Relaxed structures: Y4AgIn

In Y4AgIn, one Ag atom in 4 was replaced by Cu, Pd or Pt. All runs used one cell of 24 atoms, in which the atoms and the lattice relaxed.

Y4AgIn (P4/mmm), relaxed in PBEsol:
{"group": "P4/mmm", "cell": {"a": 3.52, "c": 13.012}, "sites": [["Ag", "1a", 0, 0, 0], ["In", "1d", 0.5, 0.5, 0.5], ["Y", "2g", 0, 0, 0.3411], ["Y", "2h", 0.5, 0.5, 0.1424]]}

Y4AgIn (P4/mmm), relaxed in r2SCAN+SOC:
{"group": "P4/mmm", "cell": {"a": 3.584, "c": 13.182}, "sites": [["Ag", "1a", 0, 0, 0], ["In", "1d", 0.5, 0.5, 0.5], ["Y", "2g", 0, 0, 0.3436], ["Y", "2h", 0.5, 0.5, 0.1406]]}

Y4AgIn (P4/mmm), relaxed in HSE06:
{"group": "P4/mmm", "cell": {"a": 3.599, "c": 13.183}, "sites": [["Ag", "1a", 0, 0, 0], ["In", "1d", 0.5, 0.5, 0.5], ["Y", "2g", 0, 0, 0.3446], ["Y", "2h", 0.5, 0.5, 0.1416]]}

Y4AgIn (P4/mmm), relaxed in HSEsol:
{"group": "P4/mmm", "cell": {"a": 3.555, "c": 13.052}, "sites": [["Ag", "1a", 0, 0, 0], ["In", "1d", 0.5, 0.5, 0.5], ["Y", "2g", 0, 0, 0.3444], ["Y", "2h", 0.5, 0.5, 0.1409]]}

Cu substituting for Ag in Y4AgIn (P4/mmm), 1 in 4, relaxed in r2SCAN:
{"group": "I4/mmm", "cell": {"a": 7.142, "c": 26.327}, "sites": [["Ag", "2b", 0, 0, 0.5], ["Ag", "4c", 0, 0.5, 0], ["Cu", "2a", 0, 0, 0], ["In", "8f", 0.25, 0.25, 0.25], ["Y", "4e", 0, 0, 0.1713], ["Y", "4e", 0, 0, 0.3289], ["Y", "8g", 0, 0.5, 0.1713], ["Y", "16m", 0.2456, 0.2456, 0.0687]]}

Cu substituting for Ag in Y4AgIn (P4/mmm), 1 in 4, relaxed in PBEsol:
{"group": "I4/mmm", "cell": {"a": 7.025, "c": 25.908}, "sites": [["Ag", "2b", 0, 0, 0.5], ["Ag", "4c", 0, 0.5, 0], ["Cu", "2a", 0, 0, 0], ["In", "8f", 0.25, 0.25, 0.25], ["Y", "4e", 0, 0, 0.1703], ["Y", "4e", 0, 0, 0.3303], ["Y", "8g", 0, 0.5, 0.1701], ["Y", "16m", 0.2458, 0.2458, 0.0696]]}

Cu substituting for Ag in Y4AgIn (P4/mmm), 1 in 4, relaxed in r2SCAN+SOC:
{"group": "I4/mmm", "cell": {"a": 7.142, "c": 26.32}, "sites": [["Ag", "2b", 0, 0, 0.5], ["Ag", "4c", 0, 0.5, 0], ["Cu", "2a", 0, 0, 0], ["In", "8f", 0.25, 0.25, 0.25], ["Y", "4e", 0, 0, 0.1714], ["Y", "4e", 0, 0, 0.3288], ["Y", "8g", 0, 0.5, 0.1714], ["Y", "16m", 0.2456, 0.2456, 0.0687]]}

Cu substituting for Ag in Y4AgIn (P4/mmm), 1 in 4, relaxed in HSE06:
{"group": "I4/mmm", "cell": {"a": 7.177, "c": 26.317}, "sites": [["Ag", "2b", 0, 0, 0.5], ["Ag", "4c", 0, 0.5, 0], ["Cu", "2a", 0, 0, 0], ["In", "8f", 0.25, 0.25, 0.25], ["Y", "4e", 0, 0, 0.1719], ["Y", "4e", 0, 0, 0.3282], ["Y", "8g", 0, 0.5, 0.172], ["Y", "16m", 0.2464, 0.2464, 0.0692]]}

Pd substituting for Ag in Y4AgIn (P4/mmm), 1 in 4, relaxed in r2SCAN:
{"group": "I4/mmm", "cell": {"a": 7.14, "c": 26.419}, "sites": [["Ag", "2b", 0, 0, 0.5], ["Ag", "4c", 0, 0.5, 0], ["In", "8f", 0.25, 0.25, 0.25], ["Pd", "2a", 0, 0, 0], ["Y", "4e", 0, 0, 0.172], ["Y", "4e", 0, 0, 0.3283], ["Y", "8g", 0, 0.5, 0.1713], ["Y", "16m", 0.2456, 0.2456, 0.0684]]}

Pd substituting for Ag in Y4AgIn (P4/mmm), 1 in 4, relaxed in PBEsol:
{"group": "I4/mmm", "cell": {"a": 7.052, "c": 25.81}, "sites": [["Ag", "2b", 0, 0, 0.5], ["Ag", "4c", 0, 0.5, 0], ["In", "8f", 0.25, 0.25, 0.25], ["Pd", "2a", 0, 0, 0], ["Y", "4e", 0, 0, 0.1706], ["Y", "4e", 0, 0, 0.3298], ["Y", "8g", 0, 0.5, 0.17], ["Y", "16m", 0.2459, 0.2459, 0.0692]]}

Pd substituting for Ag in Y4AgIn (P4/mmm), 1 in 4, relaxed in r2SCAN+SOC:
{"group": "I4/mmm", "cell": {"a": 7.141, "c": 26.406}, "sites": [["Ag", "2b", 0, 0, 0.5], ["Ag", "4c", 0, 0.5, 0], ["In", "8f", 0.25, 0.25, 0.25], ["Pd", "2a", 0, 0, 0], ["Y", "4e", 0, 0, 0.172], ["Y", "4e", 0, 0, 0.3283], ["Y", "8g", 0, 0.5, 0.1713], ["Y", "16m", 0.2457, 0.2457, 0.0684]]}

Pd substituting for Ag in Y4AgIn (P4/mmm), 1 in 4, relaxed in HSE06:
{"group": "I4/mmm", "cell": {"a": 7.16, "c": 26.498}, "sites": [["Ag", "2b", 0, 0, 0.5], ["Ag", "4c", 0, 0.5, 0], ["In", "8f", 0.25, 0.25, 0.25], ["Pd", "2a", 0, 0, 0], ["Y", "4e", 0, 0, 0.173], ["Y", "4e", 0, 0, 0.3276], ["Y", "8g", 0, 0.5, 0.172], ["Y", "16m", 0.2454, 0.2454, 0.0687]]}

Pt substituting for Ag in Y4AgIn (P4/mmm), 1 in 4, relaxed in r2SCAN:
{"group": "I4/mmm", "cell": {"a": 7.147, "c": 26.345}, "sites": [["Ag", "2b", 0, 0, 0.5], ["Ag", "4c", 0, 0.5, 0], ["In", "8f", 0.25, 0.25, 0.25], ["Pt", "2a", 0, 0, 0], ["Y", "4e", 0, 0, 0.1718], ["Y", "4e", 0, 0, 0.3282], ["Y", "8g", 0, 0.5, 0.171], ["Y", "16m", 0.2436, 0.2436, 0.0677]]}

Pt substituting for Ag in Y4AgIn (P4/mmm), 1 in 4, relaxed in PBEsol:
{"group": "I4/mmm", "cell": {"a": 7.088, "c": 25.499}, "sites": [["Ag", "2b", 0, 0, 0.5], ["Ag", "4c", 0, 0.5, 0], ["In", "8f", 0.25, 0.25, 0.25], ["Pt", "2a", 0, 0, 0], ["Y", "4e", 0, 0, 0.1699], ["Y", "4e", 0, 0, 0.3299], ["Y", "8g", 0, 0.5, 0.1695], ["Y", "16m", 0.244, 0.244, 0.0685]]}

Pt substituting for Ag in Y4AgIn (P4/mmm), 1 in 4, relaxed in r2SCAN+SOC:
{"group": "I4/mmm", "cell": {"a": 7.145, "c": 26.349}, "sites": [["Ag", "2b", 0, 0, 0.5], ["Ag", "4c", 0, 0.5, 0], ["In", "8f", 0.25, 0.25, 0.25], ["Pt", "2a", 0, 0, 0], ["Y", "4e", 0, 0, 0.1718], ["Y", "4e", 0, 0, 0.3281], ["Y", "8g", 0, 0.5, 0.171], ["Y", "16m", 0.2433, 0.2433, 0.0676]]}

Pt substituting for Ag in Y4AgIn (P4/mmm), 1 in 4, relaxed in HSE06:
{"group": "I4/mmm", "cell": {"a": 7.154, "c": 26.522}, "sites": [["Ag", "2b", 0, 0, 0.5], ["Ag", "4c", 0, 0.5, 0], ["In", "8f", 0.25, 0.25, 0.25], ["Pt", "2a", 0, 0, 0], ["Y", "4e", 0, 0, 0.1727], ["Y", "4e", 0, 0, 0.3273], ["Y", "8g", 0, 0.5, 0.1718], ["Y", "16m", 0.2432, 0.2432, 0.0677]]}

Pt substituting for Ag in Y4AgIn (P4/mmm), 1 in 4, relaxed in HSEsol:
{"group": "I4/mmm", "cell": {"a": 7.066, "c": 26.285}, "sites": [["Ag", "2b", 0, 0, 0.5], ["Ag", "4c", 0, 0.5, 0], ["In", "8f", 0.25, 0.25, 0.25], ["Pt", "2a", 0, 0, 0], ["Y", "4e", 0, 0, 0.1726], ["Y", "4e", 0, 0, 0.3275], ["Y", "8g", 0, 0.5, 0.1717], ["Y", "16m", 0.2436, 0.2436, 0.0676]]}
